Crystal record: Ti4NiPt (P4/nmm)

Ti4NiPt was built from Ti2Ni (I4/mmm) by making a 2 + 2 superlattice of Ni and Pt (001) planes.

The geometry is from r2SCAN (our DFT code, 500 eV cutoff) under symmetry constraints. Values from the hybrid HSE06 (our DFT code), PBEsol (our DFT code) and the machine-learned potential PET-OMat-S follow a separate relaxation.

Computing times, on virtual CPUs of a shared AMD EPYC server
Method | k-points | One run
r2SCAN (our DFT code) | 11×11×2 | 82 s on 1 CPU
r2SCAN (VASP) | 11×11×2 | not given
PBEsol (our DFT code) | 11×11×2 | 52 s on 1 CPU
HSE06 (our DFT code) | 10×10×2 | 1.8 min on 8 CPUs
PET-OMat-S | n/a | under 1 s on 1 CPU
One run is the wall time to compute the 12-atom cell from scratch, at fixed geometry with those k-points, plus any analysis of its bands, orbitals and charges, which differs between methods.

The properties listed below are for a state with no moment on Ni. HSE06 tends to make a metal's bands too wide and its moments too large, so a GGA is often nearer to measurement. The density of states is a broadened average over interpolated bands, and can be 20% or more from the value at the Fermi level itself.

The crystal is tetragonal (P4/nmm). Its primitive cell in POSCAR format:
Ti4NiPt
1.0
3.0718 0 0
0 3.0718 0
0 0 19.324
Ti Pt Ni
8 2 2
Direct
0 0 0.1693
0 0 0.67
0.5 0.5 0.4269
0.5 0.5 0.9121
0.5 0.5 0.0807
0.5 0.5 0.58
0 0 0.3379
0 0 0.8231
0 0 0.9968
0.5 0.5 0.2532
0 0 0.5031
0.5 0.5 0.7469

Property | r2SCAN | HSE06 | PBEsol | PET-OMat-S
Formation energy (eV/atom) | −0.518 | −0.521 | −0.503 | −0.492
Volume per atom (Å³) | 15.19 | 15.12 | 14.86 | 15.39
Bulk modulus (GPa) | n/a | n/a | 164 | 144
Density of states within 0.4 eV of E_F (states/eV per atom) | 0.74 | 0.51 | 0.82 | n/a
Shear modulus (GPa) | n/a | n/a | 69 | 54
Debye temperature from elasticity (K) | n/a | n/a | 391 | 348

It has no band gap in r2SCAN. It has none in HSE06 either. The force field EAM has no result, as it relaxes the crystal to another structure.

At 0 K, PBEsol finds no imaginary vibration at the zone centre.